Relaxed structures: Au3CuSn4

In Au3CuSn4, every Cu atom was replaced by Ni or Pd. Each began in the structure of Au3CuSn4, and the atoms and the lattice relaxed within its symmetry.

Au3CuSn4 (P-3m1), relaxed in PBEsol (Quantum ESPRESSO):
{"group": "P-3m1", "cell": {"a": 4.282, "c": 10.763}, "sites": [["Au", "1a", 0, 0, 0], ["Au", "2c", 0, 0, 0.2605], ["Cu", "1b", 0, 0, 0.5], ["Sn", "2d", "1/3", "2/3", 0.3896], ["Sn", "2d", "1/3", "2/3", 0.8704]]}
